Trigonal Pt3TiNi2Al9 from first principles

Pt3TiNi2Al9 was derived from PtNiAl3 (P3m1; itself made from Al3Ni2 by substitution) by replacing 33.3% of the Ni by Ti in an ordered pattern.

VASP relaxed the cell in r2SCAN, with PBE PAW potentials (Al, Ti_sv, Ni, Pt), a 450 eV cutoff, Gaussian smearing of 0.1 eV. A copy was also relaxed with PBEsol (VASP) and the machine-learned potential SevenNet-l3i5.

Computing times, on virtual CPUs of a shared Intel Xeon server
Method | k-points | One run
r2SCAN (VASP) | 6×6×6 | not given
r2SCAN (GPAW) | 6×6×6 | 6.3 min on 8 CPUs
PBEsol (VASP) | 6×6×6 | not given
LAK (VASP) | 6×6×6 | not given
SevenNet-l3i5 | n/a | under 1 s on 1 CPU
One run is the wall time to compute the 15-atom cell from scratch, at fixed geometry with those k-points, plus any analysis of its bands, orbitals and charges, which differs between methods.

The properties listed below are for a state with no moment on Ni. The density of states is a broadened average over interpolated bands, and can be 20% or more from the value at the Fermi level itself.

Method | Formation energy (eV/atom) | Volume per atom (Å³) | Bulk modulus (GPa) | Density of states within 0.4 eV of E_F (states/eV per atom)
r2SCAN | −0.689 | 15.70 | n/a | 0.39
PBEsol | −0.637 | 15.61 | n/a | 0.44
SevenNet-l3i5 | −0.734 | 15.81 | 122 | n/a

It has no band gap in r2SCAN.

At 0 K, SevenNet-l3i5 finds no imaginary vibration at the zone centre. Its r2SCAN energy of mixing from PtNiAl3 and PtTiAl3 in the P3m1 structure is +70 meV/atom.

The crystal is trigonal (R3). Its primitive cell in extended XYZ format, in Å:
15
Lattice="-2.1117 -3.6576 5.0802 4.2234 0 5.0802 -2.1117 3.6576 5.0802" pbc="T T T"
Al -0.134 -0.089 5.082
Al -0.01 0.161 10.163
Al -4.079 -0.072 10.163
Al -2.122 -1.148 8.309
Al -0.057 2.393 8.309
Al 2.179 -1.246 8.309
Al 0 -2.438 6.877
Al 2.112 1.219 7.075
Al -2.112 1.219 6.855
Ti 0 -2.438 9.56
Ni 2.112 1.219 9.407
Ni -2.112 1.219 9.331
Pt -2.212 -1.259 5.802
Pt 0.085 2.371 5.802
Pt 2.128 -1.112 5.802